Mg3RuPd2Ge3 (P-62m)

This crystal was built from Mg3RuPd2Sn3 (P-62m) by replacing Sn by Ge.

How was it computed?
Our DFT code relaxed the cell in r2SCAN, with our DFT code's soft PAW datasets, plane waves to 500 eV, Gaussian smearing of 0.1 eV. That geometry also served for the hybrid HSE06 (our DFT code). A copy was also relaxed with PBEsol (our DFT code) and the machine-learned potential PET-OMAD-S.

Computing times, on virtual CPUs of a shared AMD EPYC server
Method | k-points | One run
r2SCAN (our DFT code) | 5×5×10 | 53 s on 1 CPU
r2SCAN (GPAW) | 5×5×10 | not given
PBEsol (our DFT code) | 5×5×10 | 33 s on 1 CPU
SCAN (VASP) | 5×5×10 | not given
TM (VASP) | 5×5×10 | not given
HSE06 (our DFT code) | 5×5×10 | 71 s on 6 CPUs
HSE12s (our DFT code) | 5×5×10 | 74 s on 6 CPUs
PET-OMAD-S | n/a | under 1 s on 1 CPU
One run is the wall time to compute the 9-atom cell from scratch, at fixed geometry with those k-points, plus any analysis of its bands, orbitals and charges, which differs between methods.

HSE06 tends to make a metal's bands too wide and its moments too large, so a GGA is often nearer to measurement. The density of states is a broadened average over interpolated bands, and can be 20% or more from the value at the Fermi level itself.

Where are the atoms?
The crystal is hexagonal (P-62m). Its primitive cell in POSCAR format:
Mg3RuPd2Ge3
1.0
7.2173 0 0
-3.6087 6.2504 0
0 0 3.2038
Mg Ru Pd Ge
3 1 2 3
Direct
0 0.6139 0
0.6139 0 0
0.3861 0.3861 0
0 0 0
0.6667 0.3333 0.5
0.3333 0.6667 0.5
0 0.2756 0.5
0.2756 0 0.5
0.7244 0.7244 0.5

What does the calculation predict?
Property | Method and value
Formation energy (eV/atom) | r2SCAN gives −0.453, PBEsol gives −0.487, PET-OMAD-S gives −0.508
Volume per atom (Å³) | r2SCAN gives 16.06, PBEsol gives 15.87, PET-OMAD-S gives 15.77
Bulk modulus (GPa) | PET-OMAD-S gives 111
Density of states at E_F (states/eV per atom) | r2SCAN gives 0.43, HSE06 gives 0.35, PBEsol gives 0.45
Highest phonon at Γ (cm⁻¹) | PBEsol gives 277, PET-OMAD-S gives 276

It has no band gap in r2SCAN. It has none in HSE06 or HSE12s either.

What is known of its stability?
At 0 K, PBEsol finds no imaginary vibration at the zone centre.